Relaxed structures: V3Te2

In V3Te2, every Te atom was replaced by S or Se. Each began in the structure of V3Te2, and the atoms and the lattice relaxed within its symmetry.

V3Te2 (I4/mmm), relaxed in rVV10 (our DFT code):
{"group": "I4/mmm", "cell": {"a": 3.323, "c": 18.097}, "sites": [["Te", "4e", 0, 0, 0.1568], ["V", "2a", 0, 0, 0], ["V", "4e", 0, 0, 0.4284]]}

V3Te2 (I4/mmm), relaxed in HSE06+D3(BJ) (our DFT code):
{"group": "I4/mmm", "cell": {"a": 3.218, "c": 16.827}, "sites": [["Te", "4e", 0, 0, 0.1627], ["V", "2a", 0, 0, 0], ["V", "4e", 0, 0, 0.4283]]}

V3Te2 (I4/mmm), relaxed in LDA (CP2K):
{"group": "I4/mmm", "cell": {"a": 3.246, "c": 17.669}, "sites": [["Te", "4e", 0, 0, 0.1568], ["V", "2a", 0, 0, 0], ["V", "4e", 0, 0, 0.4287]]}

V3S2 (I4/mmm), relaxed in rVV10 (our DFT code):
{"group": "I4/mmm", "cell": {"a": 3.118, "c": 15.663}, "sites": [["S", "4e", 0, 0, 0.1585], ["V", "2a", 0, 0, 0], ["V", "4e", 0, 0, 0.4066]]}

V3Se2 (I4/mmm), relaxed in HSE06+D3(BJ) (our DFT code):
{"group": "I4/mmm", "cell": {"a": 3.09, "c": 15.532}, "sites": [["Se", "4e", 0, 0, 0.1646], ["V", "2a", 0, 0, 0], ["V", "4e", 0, 0, 0.411]]}

V3Se2 (I4/mmm), relaxed in LDA (CP2K):
{"group": "I4/mmm", "cell": {"a": 3.114, "c": 16.198}, "sites": [["Se", "4e", 0, 0, 0.1587], ["V", "2a", 0, 0, 0], ["V", "4e", 0, 0, 0.4153]]}

V3Se2 (I4/mmm), held on the lattice of V3Te2, relaxed in rVV10 (our DFT code):
{"group": "I4/mmm", "cell": {"a": 3.322, "c": 18.096}, "sites": [["Se", "4e", 0, 0, 0.1441], ["V", "2a", 0, 0, 0], ["V", "4e", 0, 0, 0.4226]]}

V3Se2 (I4/mmm), held on the lattice of V3Te2, relaxed in r2SCAN+D3(BJ) (our DFT code):
{"group": "I4/mmm", "cell": {"a": 3.27, "c": 17.691}, "sites": [["Se", "4e", 0, 0, 0.1447], ["V", "2a", 0, 0, 0], ["V", "4e", 0, 0, 0.4204]]}

V3Se2 (I4/mmm), held on the lattice of V3Te2, relaxed in HSE06+D3(BJ) (our DFT code):
{"group": "I4/mmm", "cell": {"a": 3.218, "c": 16.829}, "sites": [["Se", "4e", 0, 0, 0.1513], ["V", "2a", 0, 0, 0], ["V", "4e", 0, 0, 0.4173]]}
